Monoclinic NaSnPO5 from first principles

NaSnPO5 was derived from AgZrPO5 (C2/c) by replacing Ag by Na, then replacing Zr by Sn.

How was it computed?
VASP relaxed the cell in HSE06, with PBE PAW potentials (O, Na_pv, P, Sn_d), a 520 eV cutoff, Gaussian smearing of 0.02 eV, 25% exact exchange screened at 0.2 1/Å, and energies, forces and stresses corrected to twice the k-points along each axis by r2SCAN's change. A copy was also relaxed with r2SCAN (VASP).

Computing times, on virtual CPUs of a shared Intel Xeon server
Method | k-points | One run
HSE06 (VASP) | 3×3×2 | 19 min on 16 CPUs
r2SCAN (VASP) | 5×5×4 | 4.3 min on 4 CPUs
TASK (VASP) | 5×5×4 | 22 min on 2 CPUs
One run is the wall time to compute the 16-atom cell from scratch, at fixed geometry with those k-points, plus any analysis of its bands, orbitals and charges, which differs between methods. Semilocal runs correct the energies, forces and stresses of HSE06 (VASP) for a coarse k-mesh, and a single run's time leaves them out.

The formation energy's elemental references include orthorhombic P. The HSE06 k-mesh is coarse, which can put its gap about 0.05 eV off.

Where are the atoms?
The crystal is monoclinic (C2/c). Its primitive cell in fractional coordinates:
a, b, c = 5.533, 5.533, 7.17 Å; α, β, γ = 105.14°, 105.14°, 103.7°
O 0.9164 0.0836 0.75
O 0.0836 0.9164 0.25
O 0.8742 0.3153 0.1322
O 0.1258 0.6847 0.8678
O 0.6847 0.1258 0.3678
O 0.3153 0.8742 0.6322
O 0.7459 0.6028 0.4007
O 0.2541 0.3972 0.5993
O 0.3972 0.2541 0.0993
O 0.6028 0.7459 0.9007
P 0.322 0.678 0.75
P 0.678 0.322 0.25
Sn 0 0 0.5
Sn 0 0 0
Na 0.6651 0.3349 0.75
Na 0.3349 0.6651 0.25

What is known of its stability?
At 0 K, the machine-learned potential SevenNet-0+D3(BJ) finds no imaginary vibration in a supercell of 64 atoms.

What does the calculation predict?
Band gap (eV): HSE06 gives 5.18, r2SCAN gives 4.02
Formation energy (eV/atom): HSE06 gives −2.160, r2SCAN gives −2.276
Volume per atom (Å³): HSE06 gives 12.08, r2SCAN gives 11.97

In HSE06 the conduction edge is mainly Sn s and O s.